Relaxed structures: ScHfZr2

In ScHfZr2, one Hf atom in 8 was replaced by Y or Ta. All runs used one cell of 32 atoms, in which the atoms and the lattice relaxed.

Y substituting for Hf in ScHfZr2 (P4/mmm), 1 in 8, relaxed in r2SCAN (VASP):
{"group": "I4/mmm", "cell": {"a": 9.089, "c": 18.174}, "sites": [["Hf", "2a", 0, 0, 0], ["Hf", "4c", 0, 0.5, 0], ["Hf", "4d", 0, 0.5, 0.25], ["Hf", "4e", 0, 0, 0.2499], ["Sc", "8f", 0.25, 0.25, 0.25], ["Sc", "8h", 0.2444, 0.2444, 0], ["Y", "2b", 0, 0, 0.5], ["Zr", "16n", 0, 0.2514, 0.1251], ["Zr", "16n", 0, 0.258, 0.3722]]}

Y substituting for Hf in ScHfZr2 (P4/mmm), 1 in 8, relaxed in PBEsol (Quantum ESPRESSO):
{"group": "I4/mmm", "cell": {"a": 8.947, "c": 17.887}, "sites": [["Hf", "2a", 0, 0, 0], ["Hf", "4c", 0, 0.5, 0], ["Hf", "4d", 0, 0.5, 0.25], ["Hf", "4e", 0, 0, 0.2502], ["Sc", "8f", 0.25, 0.25, 0.25], ["Sc", "8h", 0.2453, 0.2453, 0], ["Y", "2b", 0, 0, 0.5], ["Zr", "16n", 0, 0.2506, 0.1249], ["Zr", "16n", 0, 0.257, 0.3724]]}

Ta substituting for Hf in ScHfZr2 (P4/mmm), 1 in 8, relaxed in r2SCAN (VASP):
{"group": "I4/mmm", "cell": {"a": 9.057, "c": 17.947}, "sites": [["Hf", "2a", 0, 0, 0], ["Hf", "4c", 0, 0.5, 0], ["Hf", "4d", 0, 0.5, 0.25], ["Hf", "4e", 0, 0, 0.2499], ["Sc", "8f", 0.25, 0.25, 0.25], ["Sc", "8h", 0.2472, 0.2472, 0.5], ["Ta", "2b", 0, 0, 0.5], ["Zr", "16n", 0, 0.2462, 0.3767], ["Zr", "16n", 0, 0.2501, 0.125]]}

Ta substituting for Hf in ScHfZr2 (P4/mmm), 1 in 8, relaxed in PBEsol (Quantum ESPRESSO):
{"group": "I4/mmm", "cell": {"a": 8.921, "c": 17.667}, "sites": [["Hf", "2a", 0, 0, 0], ["Hf", "4c", 0, 0.5, 0], ["Hf", "4d", 0, 0.5, 0.25], ["Hf", "4e", 0, 0, 0.2497], ["Sc", "8f", 0.25, 0.25, 0.25], ["Sc", "8h", 0.2475, 0.2475, 0.5], ["Ta", "2b", 0, 0, 0.5], ["Zr", "16n", 0, 0.2462, 0.3768], ["Zr", "16n", 0, 0.2503, 0.1251]]}
